Relaxed structures: GeSi3C3Sn

In GeSi3C3Sn, one Ge atom in 4 was replaced by Al or In. All runs used one cell of 32 atoms, in which the atoms and the lattice relaxed.

GeSi3C3Sn (P3m1), relaxed in PBEsol (VASP):
{"group": "P3m1", "cell": {"a": 3.362, "c": 11.373}, "sites": [["C", "1a", 0, 0, 0.993], ["C", "1b", "1/3", "2/3", 0.2075], ["C", "1c", "2/3", "1/3", 0.7776], ["Ge", "1a", 0, 0, 0.509], ["Si", "1a", 0, 0, 0.8272], ["Si", "1b", "1/3", "2/3", 0.0427], ["Si", "1c", "2/3", "1/3", 0.6113], ["Sn", "1a", 0, 0, 0.2797]]}

Al substituting for Ge in GeSi3C3Sn (P3m1), 1 in 4, relaxed in PBEsol (VASP):
{"group": "P3m1", "cell": {"a": 6.666, "c": 11.526}, "sites": [["Al", "1a", 0, 0, 0.5049], ["C", "1a", 0, 0, 0.0067], ["C", "1b", "1/3", "2/3", 0.7935], ["C", "1c", "2/3", "1/3", 0.2236], ["C", "3d", 0.1672, 0.3343, 0.2198], ["C", "3d", 0.3361, 0.1681, 0.7959], ["C", "3d", 0.5001, 0.0003, 0.0081], ["Ge", "3d", 0.0062, 0.5031, 0.4895], ["Si", "1a", 0, 0, 0.1702], ["Si", "1b", "1/3", "2/3", 0.9565], ["Si", "1c", "2/3", "1/3", 0.3896], ["Si", "3d", 0.0001, 0.5, 0.1718], ["Si", "3d", 0.1591, 0.3182, 0.3832], ["Si", "3d", 0.3352, 0.1676, 0.9574], ["Sn", "1a", 0, 0, 0.7266], ["Sn", "3d", 0.5003, 0.0005, 0.7198]]}

In substituting for Ge in GeSi3C3Sn (P3m1), 1 in 4, relaxed in PBEsol (VASP):
{"group": "P3m1", "cell": {"a": 6.572, "c": 11.946}, "sites": [["C", "1a", 0, 0, 0.0101], ["C", "1b", "1/3", "2/3", 0.8038], ["C", "1c", "2/3", "1/3", 0.2225], ["C", "3d", 0.1664, 0.3327, 0.213], ["C", "3d", 0.3281, 0.164, 0.803], ["C", "3d", 0.5012, 0.0025, 0.0084], ["Ge", "3d", 0.504, 0.008, 0.5041], ["In", "1a", 0, 0, 0.4834], ["Si", "1a", 0, 0, 0.1685], ["Si", "1b", "1/3", "2/3", 0.9596], ["Si", "1c", "2/3", "1/3", 0.3842], ["Si", "3d", 0.2063, 0.4126, 0.3663], ["Si", "3d", 0.3309, 0.1654, 0.9585], ["Si", "3d", 0.5008, 0.0015, 0.1663], ["Sn", "1a", 0, 0, 0.721], ["Sn", "3d", 0.5008, 0.0017, 0.732]]}
